Relaxed structures: CdZnO2

In CdZnO2, one Zn atom in 8 (site 2 of 2) was replaced by Al or Cu. All runs used one cell of 32 atoms, in which the atoms and the lattice relaxed.

Al substituting for Zn (site 2 of 2) in CdZnO2 (P3m1), 1 in 8, relaxed in PBE (Quantum ESPRESSO):
{"group": "P3m1", "cell": {"a": 6.844, "c": 11.439}, "sites": [["Al", "1a", 0, 0, 0.5177], ["Cd", "1a", 0, 0, 0.9939], ["Cd", "1c", "2/3", "1/3", 0.2617], ["Cd", "3d", 0.0022, 0.5011, 0.9926], ["Cd", "3d", 0.1662, 0.3323, 0.2682], ["O", "1a", 0, 0, 0.1859], ["O", "1a", 0, 0, 0.6751], ["O", "1c", "2/3", "1/3", 0.4599], ["O", "1c", "2/3", "1/3", 0.9121], ["O", "3d", 0.004, 0.502, 0.1856], ["O", "3d", 0.1499, 0.2999, 0.4706], ["O", "3d", 0.1656, 0.3313, 0.9085], ["O", "3d", 0.5001, 0.0003, 0.6861], ["Zn", "1c", "2/3", "1/3", 0.7418], ["Zn", "3d", 0.1686, 0.3373, 0.7387], ["Zn", "3d", 0.5042, 0.0084, 0.5145]]}

Cu substituting for Zn (site 2 of 2) in CdZnO2 (P3m1), 1 in 8, spin-polarized, relaxed in PBE (Quantum ESPRESSO):
{"group": "P3m1", "cell": {"a": 6.898, "c": 11.295}, "sites": [["Cd", "1a", 0, 0, 0.993], ["Cd", "1c", "2/3", "1/3", 0.2654], ["Cd", "3d", 0.0011, 0.5006, 0.9907], ["Cd", "3d", 0.1668, 0.3336, 0.2683], ["Cu", "1a", 0, 0, 0.5137], ["O", "1a", 0, 0, 0.1878], ["O", "1a", 0, 0, 0.684], ["O", "1c", "2/3", "1/3", 0.4635], ["O", "1c", "2/3", "1/3", 0.9131], ["O", "3d", 0.0013, 0.5007, 0.1863], ["O", "3d", 0.1657, 0.3314, 0.9107], ["O", "3d", 0.1684, 0.3368, 0.466], ["O", "3d", 0.5004, 0.0007, 0.6892], ["Zn", "1c", "2/3", "1/3", 0.7388], ["Zn", "3d", 0.168, 0.336, 0.7366], ["Zn", "3d", 0.5001, 0.0003, 0.5132]]}
